Relaxed structures: Cd2Zn4S3Te3

One point defect at a time was put into Cd2Zn4S3Te3: Cd vacancy (next to 2 S and 2 Te); Te vacancy (site 1 of 3). The perfect cell has 36 atoms. Its lattice was held, and the atoms relaxed.

Cd2Zn4S3Te3 (Cm), relaxed in r2SCAN+D4:
{"group": "Cm", "cell": {"a": 13.795, "b": 4.164, "c": 11.764, "beta": 115.49}, "sites": [["Cd", "2a", 0.1677, 0.5, 0.5525], ["Cd", "2a", 0.3176, 0, 0.9263], ["S", "2a", 0.159, 0, 0.9772], ["S", "2a", 0.169, 0, 0.4325], ["S", "2a", 0.3329, 0.5, 0.2903], ["Te", "2a", 0.007, 0.5, 0.1426], ["Te", "2a", 0.3375, 0.5, 0.7864], ["Te", "2a", 0.4965, 0, 0.6196], ["Zn", "2a", 0.0191, 0, 0.7693], ["Zn", "2a", 0.1762, 0.5, 0.0925], ["Zn", "2a", 0.322, 0, 0.3941], ["Zn", "2a", 0.4955, 0.5, 0.2666]]}

A neutral Cd vacancy (next to 2 S and 2 Te) in Cd2Zn4S3Te3 (Cm), 36-atom cell, relaxed in r2SCAN:
35
Lattice="-6.2738 -6.9247 -0.001 -6.2738 6.9247 0.001 0 -5.0799 -10.6666" pbc="T T T"
Zn -8.396 -0.118 -9.662
Zn -4.151 -0.118 -9.662
Zn -6.274 -7.065 -9.602
Te -10.474 -4.426 -9.202
Te -2.074 -4.426 -9.202
Te -6.274 -4.46 -9.145
Zn -6.274 -10.595 -7.816
Zn -8.36 -3.732 -7.778
Zn -4.188 -3.732 -7.778
S -8.358 -1.3 -7.57
S -4.189 -1.3 -7.57
S -6.274 -8.22 -7.504
Zn -6.274 -0.457 -6.904
Zn -8.331 -7.385 -6.425
Zn -4.216 -7.385 -6.425
S -8.282 -5.148 -5.975
S -4.265 -5.148 -5.975
S -6.274 1.682 -6.027
Cd -10.387 -4.618 -4.801
Cd -2.16 -4.618 -4.801
Te -10.404 -1.859 -4.01
Te -2.143 -1.859 -4.01
Te -6.274 -2.338 -3.673
Te -6.274 -5.009 -2.915
Zn -6.274 5.056 -2.566
Zn -8.344 -1.456 -2.279
Zn -4.203 -1.456 -2.279
Te -8.36 1.144 -2.275
Te -4.187 1.144 -2.275
Cd -8.21 -4.836 -0.908
Cd -4.337 -4.836 -0.908
Cd -6.274 2.138 -0.762
S -6.274 4.642 -0.277
S -8.378 -2.397 -0.138
S -4.17 -2.397 -0.138

A neutral Cd vacancy (next to 2 S and 2 Te) in Cd2Zn4S3Te3 (Cm), 36-atom cell, relaxed in PBE:
35
Lattice="-6.3352 -6.988 -0.0012 -6.3352 6.988 0.0012 0 -5.1267 -10.7818" pbc="T T T"
Zn -8.476 -0.124 -9.769
Zn -4.194 -0.124 -9.769
Zn -6.335 -7.129 -9.697
Te -10.577 -4.468 -9.312
Te -2.094 -4.468 -9.312
Te -6.335 -4.502 -9.242
Zn -6.335 -10.689 -7.915
Zn -8.447 -3.777 -7.865
Zn -4.224 -3.777 -7.865
S -8.436 -1.313 -7.658
S -4.234 -1.313 -7.658
S -6.335 -8.291 -7.582
Zn -6.335 -0.451 -6.993
Zn -8.415 -7.446 -6.483
Zn -4.255 -7.446 -6.483
S -6.335 1.708 -6.102
S -8.37 -5.188 -6.028
S -4.3 -5.188 -6.028
Cd -10.498 -4.66 -4.852
Cd -2.172 -4.66 -4.852
Te -10.499 -1.88 -4.051
Te -2.171 -1.88 -4.051
Te -6.335 -2.353 -3.693
Te -6.335 -5.041 -2.938
Zn -6.335 5.09 -2.599
Zn -8.422 -1.466 -2.292
Zn -4.248 -1.466 -2.292
Te -8.447 1.159 -2.303
Te -4.223 1.159 -2.303
Cd -8.293 -4.877 -0.921
Cd -4.377 -4.877 -0.921
Cd -6.335 2.138 -0.777
S -6.335 4.662 -0.288
S -8.46 -2.422 -0.138
S -4.21 -2.422 -0.138

A neutral Te vacancy (site 1 of 3) in Cd2Zn4S3Te3 (Cm), 36-atom cell, relaxed in r2SCAN:
35
Lattice="-6.2738 -6.9247 -0.001 -6.2738 6.9247 0.001 0 -5.0799 -10.6666" pbc="T T T"
Zn -6.274 -7.065 -9.604
Zn -8.319 -0.173 -9.623
Zn -4.229 -0.173 -9.623
Te -10.479 -4.489 -9.2
Te -2.068 -4.489 -9.2
Te -6.274 -4.455 -9.132
Zn -8.42 -3.71 -7.818
Zn -4.128 -3.71 -7.818
Zn -6.274 3.116 -7.781
S -8.441 -1.335 -7.582
S -4.107 -1.335 -7.582
S -6.274 -8.279 -7.528
Zn -8.351 -7.454 -6.491
Zn -4.197 -7.454 -6.491
Zn -6.274 -1.068 -6.266
S -6.274 1.451 -6.055
S -8.286 -5.164 -6
S -4.261 -5.164 -6
Cd -6.274 -3.439 -5.02
Cd -8.36 2.214 -4.853
Cd -4.188 2.214 -4.853
Te -10.434 -1.945 -4.068
Te -2.113 -1.945 -4.068
Te -6.274 -5.449 -2.707
Zn 0 -1.223 -2.565
Te -8.304 1.123 -2.295
Te -4.243 1.123 -2.295
Zn -8.807 -1.366 -2.12
Zn -3.74 -1.366 -2.12
Cd -8.262 -4.894 -0.902
Cd -4.285 -4.894 -0.902
Cd -6.274 2.193 -0.731
S -6.274 4.673 -0.324
S -8.392 -2.444 -0.16
S -4.156 -2.444 -0.16

A neutral Te vacancy (site 1 of 3) in Cd2Zn4S3Te3 (Cm), 36-atom cell, relaxed in PBE:
35
Lattice="-6.3352 -6.988 -0.0012 -6.3352 6.988 0.0012 0 -5.1267 -10.7818" pbc="T T T"
Zn -6.335 -7.13 -9.706
Zn -8.404 -0.18 -9.729
Zn -4.267 -0.18 -9.729
Te -10.584 -4.532 -9.311
Te -2.086 -4.532 -9.311
Te -6.335 -4.5 -9.22
Zn -8.512 -3.756 -7.904
Zn -4.159 -3.756 -7.904
Zn -6.335 3.144 -7.877
S -8.525 -1.354 -7.666
S -4.145 -1.354 -7.666
S -6.335 -8.351 -7.609
Zn -8.435 -7.519 -6.555
Zn -4.236 -7.519 -6.555
Zn -6.335 -1.059 -6.374
S -8.385 -5.209 -6.058
S -4.285 -5.209 -6.058
S -6.335 1.482 -6.116
Cd -6.335 -3.456 -5.088
Cd -8.435 2.239 -4.892
Cd -4.235 2.239 -4.892
Te -10.541 -1.96 -4.106
Te -2.129 -1.96 -4.106
Te -6.335 -5.504 -2.742
Zn -6.335 5.748 -2.582
Te -8.385 1.143 -2.313
Te -4.285 1.143 -2.313
Zn -8.897 -1.372 -2.138
Zn -3.774 -1.372 -2.138
Cd -8.336 -4.941 -0.922
Cd -4.334 -4.941 -0.922
Cd -6.335 2.198 -0.726
S -6.335 4.698 -0.321
S -8.475 -2.474 -0.167
S -4.196 -2.474 -0.167

A neutral Te vacancy (site 1 of 3) in Cd2Zn4S3Te3 (Cm), 36-atom cell, relaxed in r2SCAN+D4:
35
Lattice="-6.2464 -6.8977 -0.0012 -6.2464 6.8977 0.0012 0 -5.0604 -10.62" pbc="T T T"
Zn -6.246 -7.043 -9.566
Zn -8.282 -0.173 -9.582
Zn -4.21 -0.173 -9.582
Te -10.43 -4.473 -9.156
Te -2.063 -4.473 -9.156
Te -6.246 -4.44 -9.098
Zn -8.377 -3.692 -7.779
Zn -4.116 -3.692 -7.779
Zn -6.246 3.111 -7.747
S -6.246 -8.249 -7.492
S -8.399 -1.327 -7.544
S -4.094 -1.327 -7.544
Zn -8.314 -7.425 -6.461
Zn -4.179 -7.425 -6.461
Zn -6.246 -1.049 -6.229
S -8.234 -5.143 -5.967
S -4.258 -5.143 -5.967
S -6.246 1.442 -6.032
Cd -6.246 -3.399 -4.968
Cd -8.328 2.203 -4.839
Cd -4.164 2.203 -4.839
Te -10.386 -1.941 -4.056
Te -2.107 -1.941 -4.056
Te -6.246 -5.424 -2.705
Zn -6.246 -8.115 -2.561
Te -8.262 1.112 -2.291
Te -4.231 1.112 -2.291
Zn -8.753 -1.373 -2.12
Zn -3.739 -1.373 -2.12
Cd -8.229 -4.882 -0.9
Cd -4.264 -4.882 -0.9
Cd -6.246 2.193 -0.729
S -6.246 4.665 -0.325
S -8.353 -2.44 -0.157
S -4.14 -2.44 -0.157
